Relaxed structures: Zr4As5P3

Shear strain was applied to Zr4As5P3 between [010] and [100]. The strain is the decrease of the right angle between them, in hundredths of a radian. Indices refer to the conventional cell of the ordered crystal (Pm). Only the atoms relaxed in the strained cells.

Zr4As5P3 (Pm), relaxed in LDA (VASP):
{"group": "Pm", "cell": {"a": 6.614, "b": 3.583, "c": 8.881, "beta": 90.28}, "sites": [["As", "1a", 0.3756, 0, 0.0423], ["As", "1a", 0.8864, 0, 0.4605], ["As", "1b", 0.0854, 0.5, 0.1481], ["As", "1b", 0.5874, 0.5, 0.355], ["As", "1b", 0.6219, 0.5, 0.9555], ["P", "1a", 0.4117, 0, 0.646], ["P", "1a", 0.9142, 0, 0.8501], ["P", "1b", 0.1206, 0.5, 0.5428], ["Zr", "1a", 0.2736, 0, 0.3453], ["Zr", "1a", 0.7742, 0, 0.1603], ["Zr", "1b", 0.2225, 0.5, 0.8304], ["Zr", "1b", 0.7265, 0.5, 0.6639]]}

Zr4As5P3 (Pm), +0.75% shear strain between [010] and [100], relaxed in LDA (VASP):
12
Lattice="0.0248 6.6141 -0.0007 3.5828 0.0134 0 -0.0002 -0.0436 -8.8814" pbc="T T T"
As 1.806 4.078 -8.487
P 3.605 6.023 -7.55
Zr 1.797 1.442 -7.375
Zr 1.809 4.783 -5.897
P 3.592 2.708 -5.738
P 1.794 0.781 -4.821
As 3.602 5.856 -4.09
As 1.807 3.876 -3.153
Zr 0.008 1.794 -3.067
Zr 0.02 5.114 -1.424
As 1.795 0.565 -1.315
As 0.009 2.482 -0.376

Zr4As5P3 (Pm), +1.5% shear strain between [010] and [100], relaxed in LDA (VASP):
12
Lattice="0.0496 6.6141 -0.0007 3.5828 0.0269 0 -0.0003 -0.0436 -8.8814" pbc="T T T"
As 1.821 4.085 -8.486
P 3.627 6.036 -7.55
Zr 1.802 1.449 -7.375
Zr 1.827 4.79 -5.897
P 3.602 2.722 -5.738
P 1.796 0.788 -4.821
As 3.621 5.869 -4.091
As 1.823 3.883 -3.153
Zr 0.016 1.794 -3.067
Zr 0.04 5.113 -1.424
As 1.798 0.572 -1.315
As 0.019 2.482 -0.376

Zr4As5P3 (Pm), +2.25% shear strain between [010] and [100], relaxed in LDA (VASP):
12
Lattice="0.0744 6.6141 -0.0007 3.5828 0.0403 0 -0.0005 -0.0436 -8.8814" pbc="T T T"
As 1.836 4.092 -8.486
P 3.649 6.049 -7.55
Zr 1.808 1.456 -7.375
Zr 1.845 4.798 -5.897
P 3.611 2.735 -5.738
P 1.799 0.795 -4.821
As 3.64 5.882 -4.091
As 1.839 3.89 -3.153
Zr 0.025 1.793 -3.067
Zr 0.06 5.112 -1.424
As 1.801 0.579 -1.315
As 0.028 2.482 -0.376
